ScRh3B2 (P6/mmm)

ScRh3B2 was derived from YRh3B2 (P6/mmm) by replacing Y by Sc.

Method
r2SCAN: meta-GGA DFT (our DFT code), gave the structure
HSE06: hybrid DFT (our DFT code), relaxed for itself

Computing times, on virtual CPUs of a shared Intel Xeon server
Method | k-points | One run
r2SCAN (our DFT code) | 8×8×12 | 44 s on 1 CPU
MS2 (GPAW) | 8×8×12 | not given
HSE06 (our DFT code) | 7×7×10 | 57 s on 4 CPUs
PBEsol+DMFT (w2dynamics) | 18×12×12 | not given
One run is the wall time to compute the 6-atom cell from scratch, at fixed geometry with those k-points, plus any analysis of its bands, orbitals and charges, which differs between methods. DMFT's k-points and times are for primitive cells, which can have fewer atoms, and one run covers its bands and all the iterations of its loop.

The plasma energy is the unscreened one, from the bands' slopes on the Fermi surface, which was sampled on a fine grid of its own, and not on the k-mesh. It is not the plasmon's energy, which is shifted by transitions between bands. Among metals that have been measured, Drude fits to optical data mostly come within 10% of such values for simple and noble metals. They are up to about 40% lower for transition metals and their compounds, and lower still for strongly correlated ones. The mean over directions is a root mean square, and can be far from the value in any one direction: here the values in the basal plane and along c differ by a factor of up to 2.1. The product ρλ of resistivity and mean free path follows from the Fermi surface alone, which was sampled on a fine grid of its own, and not on the k-mesh. It assumes one mean free path λ for all electrons, and gives neither ρ nor λ by itself. The smaller it is, the less resistivity a thin film's or wire's surfaces add. As a guide to real films it is rough: among metals that have been measured, fits to resistivity against thickness match it for some, and are larger for most, at times tenfold. The mean over directions is a harmonic one, and can be far from the value in any one direction: here the values in the basal plane and along c differ by a factor of up to 4.0. HSE06 tends to make a metal's bands too wide and its moments too large, so a GGA is often nearer to measurement.

Properties
Method | Formation energy (eV/atom) | Volume per atom (Å³) | Drude plasma energy (mean over directions), in eV | Resistivity times mean free path, ρλ (mean over directions), in 10⁻¹⁶ Ω m²
r2SCAN | −0.717 | 12.55 | 4.58 | 12.7
HSE06 | −0.860 | 12.39 | n/a | n/a

It has no band gap in r2SCAN, and the states at the Fermi level are mainly Rh d and Sc d. It has none in HSE06 either. Dynamical mean-field theory (PBEsol+DMFT in w2dynamics; U = 4.5 eV and J = 0.67 eV on Rh d) describes the paramagnet at 600 K. Such results depend on U and J. The paramagnet is a Fermi liquid. It has a mass enhancement of 1.1 and no large unscreened d moment.

Stability
At 0 K, r2SCAN finds it unstable, with imaginary vibration at the zone centre (down to 25i cm⁻¹), though SOGGA in the program VASP finds no imaginary vibration at the zone centre.

Structure
The crystal is hexagonal (P6/mmm). Its primitive cell in fractional coordinates:
a, b, c = 5.344, 5.344, 3.044 Å; α, β, γ = 90°, 90°, 120°
B 0.3333 0.6667 0
B 0.6667 0.3333 0
Sc 0 0 0
Rh 0.5 0 0.5
Rh 0.5 0.5 0.5
Rh 0 0.5 0.5